Relaxed structures: LaCoNiP2

Films of LaCoNiP2 with (100) faces were cut to different thicknesses. Each has the bulk's composition, and bare surfaces. The in-plane lattice was held at the bulk's, and all atoms relaxed.

LaCoNiP2 (I-4m2), spin-polarized, relaxed in PBEsol:
{"group": "I-4m2", "cell": {"a": 3.793, "c": 10.761}, "sites": [["Co", "2c", 0, 0.5, 0.25], ["La", "2a", 0, 0, 0], ["Ni", "2d", 0, 0.5, 0.75], ["P", "4e", 0, 0, 0.3571]]}

The (100) surface of LaCoNiP2 (I-4m2), 3.8 Å film, spin-polarized, relaxed in r2SCAN:
10
Lattice="3.8068 0 0 0 11.1299 0 0 0 14.8967" pbc="T T F"
P 1.903 9.226 5.387
Ni 0 8.365 5.812
P 1.903 2.141 6.941
La 0 10.903 6.995
Co 1.903 8.32 7.336
Co 0 2.755 7.56
La 1.903 5.338 7.902
P 0 7.706 7.956
Ni 1.903 2.8 9.085
P 0 3.661 9.51

The (100) surface of LaCoNiP2 (I-4m2), 3.8 Å film, spin-polarized, relaxed in PBEsol:
10
Lattice="3.7934 0 0 0 10.7614 0 0 0 14.8967" pbc="T T F"
P 1.897 8.848 5.417
Ni 0 7.998 5.909
P 1.897 2.136 6.798
La 0 10.577 6.972
Co 1.897 8.105 7.432
Co 0 2.725 7.464
La 1.897 5.196 7.925
P 0 7.517 8.099
Ni 1.897 2.617 8.988
P 0 3.468 9.48

The (100) surface of LaCoNiP2 (I-4m2), 5.7 Å film, spin-polarized, relaxed in r2SCAN:
15
Lattice="3.8068 0 0 0 11.1299 0 0 0 16.7934" pbc="T T F"
P 1.903 2.147 6.249
La 1.903 5.305 6.343
Co 0 2.912 6.691
Ni 0 8.436 7.144
P 1.903 9.395 7.111
La 0 0.29 8.397
Ni 1.903 3.006 8.397
P 0 4.196 8.397
P 0 6.504 8.397
Co 1.903 7.525 8.397
Ni 0 8.436 9.649
P 1.903 9.395 9.683
Co 0 2.912 10.102
P 1.903 2.147 10.545
La 1.903 5.305 10.45

The (100) surface of LaCoNiP2 (I-4m2), 5.7 Å film, spin-polarized, relaxed in PBEsol:
15
Lattice="3.7934 0 0 0 10.7614 0 0 0 16.7934" pbc="T T F"
P 1.897 2.017 6.297
La 1.897 5.226 6.364
Co 0 2.809 6.73
P 1.897 9.009 6.671
Ni 0 8.023 6.821
La 0 0.04 8.397
Ni 1.897 2.855 8.397
P 0 4.14 8.397
P 0 6.487 8.397
Co 1.897 7.641 8.397
Ni 0 8.023 9.973
Co 0 2.809 10.063
P 1.897 9.009 10.123
La 1.897 5.226 10.429
P 1.897 2.017 10.497

The (100) surface of LaCoNiP2 (I-4m2), 7.6 Å film, spin-polarized, relaxed in r2SCAN:
20
Lattice="3.8068 0 0 0 11.1299 0 0 0 18.6901" pbc="T T F"
P 1.903 2.343 6.356
P 1.903 8.911 6.433
La 1.903 5.513 6.588
Co 0 3.169 6.859
Ni 0 8.013 6.859
La 0 0.004 7.715
Ni 1.903 3.013 8.512
Co 1.903 8.047 8.516
P 0 4.199 8.736
P 0 6.872 8.715
P 1.903 1.307 9.975
P 1.903 9.764 9.954
Co 0 2.482 10.174
Ni 0 8.578 10.178
La 1.903 5.569 10.976
Ni 1.903 2.449 11.831
Co 1.903 8.734 11.831
La 0 11.078 12.102
P 0 3.346 12.257
P 0 7.908 12.334

The (100) surface of LaCoNiP2 (I-4m2), 7.6 Å film, spin-polarized, relaxed in PBEsol:
20
Lattice="3.7934 0 0 0 10.7614 0 0 0 18.6901" pbc="T T F"
P 1.897 2.214 6.419
P 1.897 8.634 6.499
La 1.897 5.326 6.579
Co 0 3.053 6.916
Ni 0 7.734 6.916
La 0 0.017 7.699
Ni 1.897 2.963 8.558
Co 1.897 7.767 8.557
P 0 6.553 8.749
P 0 4.165 8.761
P 1.897 1.173 9.942
P 1.897 9.546 9.929
Co 0 2.387 10.134
Ni 0 8.344 10.132
La 1.897 5.398 10.991
Ni 1.897 2.353 11.774
Co 1.897 8.433 11.774
La 0 10.707 12.111
P 0 3.253 12.191
P 0 7.595 12.271
